Relaxed structures: Ga2S2Te

In Ga2S2Te, a fraction x of the Te atoms was replaced by Se. Every composition used one cell of 15 atoms with 3 of these sites, and the atoms and the lattice relaxed.

Ga2S2Te (C2/m), relaxed in rev-vdW-DF2 (VASP):
{"group": "C2/m", "cell": {"a": 6.354, "b": 3.674, "c": 9.521, "beta": 103.04}, "sites": [["Ga", "4i", 0.0924, 0.5, 0.7752], ["S", "4i", 0.2187, 0, 0.6558], ["Te", "2a", 0, 0, 0]]}

Ga6S6Te2Se (C2/m), unstable to distortion according to a learned potential, relaxed in rev-vdW-DF2 (VASP):
{"group": "C2/m", "cell": {"a": 6.314, "b": 10.933, "c": 9.408, "beta": 102.84}, "sites": [["Ga", "4i", 0.0983, 0.5, 0.2804], ["Ga", "8j", 0.0905, 0.1641, 0.2806], ["S", "4i", 0.2191, 0, 0.1588], ["S", "8j", 0.2196, 0.3335, 0.1585], ["Se", "2c", 0, 0, 0.5], ["Te", "4h", 0, 0.3332, 0.5]]}

Ga2S2Se (C2/m), relaxed in rev-vdW-DF2 (VASP):
{"group": "C2/m", "cell": {"a": 6.247, "b": 3.609, "c": 9.054, "beta": 103.36}, "sites": [["Ga", "4i", 0.0978, 0.5, 0.7933], ["S", "4i", 0.2215, 0, 0.6648], ["Se", "2a", 0, 0, 0]]}
